Crystal record: PdCuIn2Bi4 (P3m1)

PdCuIn2Bi4 was modelled from AuCuIn2Sn4 (P3m1; itself made from AuSn by substitution) by replacing Sn by Bi, then replacing Au by Pd.

How was it computed?
VASP relaxed the cell in r2SCAN, with PBE PAW potentials (Cu, Pd, In_d, Bi_d), a 500 eV cutoff, Gaussian smearing of 0.1 eV. A copy was also relaxed with PBEsol (VASP) and the machine-learned potential PET-OMat-S.

Computing times, on virtual CPUs of a shared Intel Xeon server
Method | k-points | One run
r2SCAN (VASP) | 9×9×3 | 4.6 min on 8 CPUs
PBEsol (VASP) | 9×9×3 | 2.9 min on 2 CPUs
PET-OMat-S | n/a | under 1 s on 1 CPU
One run is the wall time to compute the 8-atom cell from scratch, at fixed geometry with those k-points, plus any analysis of its bands, orbitals and charges, which differs between methods.

The density of states is a broadened average over interpolated bands, and can be 20% or more from the value at the Fermi level itself.

Where are the atoms?
The crystal is trigonal (P3m1). Its primitive cell in JSON:
{"lattice_angstrom": [[-2.2497, 3.8965, 0.0], [-2.2497, -3.8965, 0.0], [0.0, 0.0, 12.171]], "species": ["Cu", "In", "In", "Bi", "Bi", "Bi", "Bi", "Pd"], "fractional": [[0.0, 0.0, 0.7617], [0.0, 0.0, 0.2313], [0.0, 0.0, 0.5212], [0.6667, 0.3333, 0.372], [0.3333, 0.6667, 0.0745], [0.6667, 0.3333, 0.8772], [0.3333, 0.6667, 0.6755], [0.0, 0.0, 0.9865]]}

What does the calculation predict?
Property | r2SCAN | PBEsol | PET-OMat-S
Formation energy (eV/atom) | −0.018 | −0.029 | −0.010
Volume per atom (Å³) | 26.67 | 25.97 | 27.57
Bulk modulus (GPa) | n/a | n/a | 50
Density of states at E_F (states/eV per atom) | 0.57 | 0.59 | n/a

It has no band gap in r2SCAN.

What is known of its stability?
At 0 K, PET-OMat-S finds no imaginary vibration in a supercell of 32 atoms.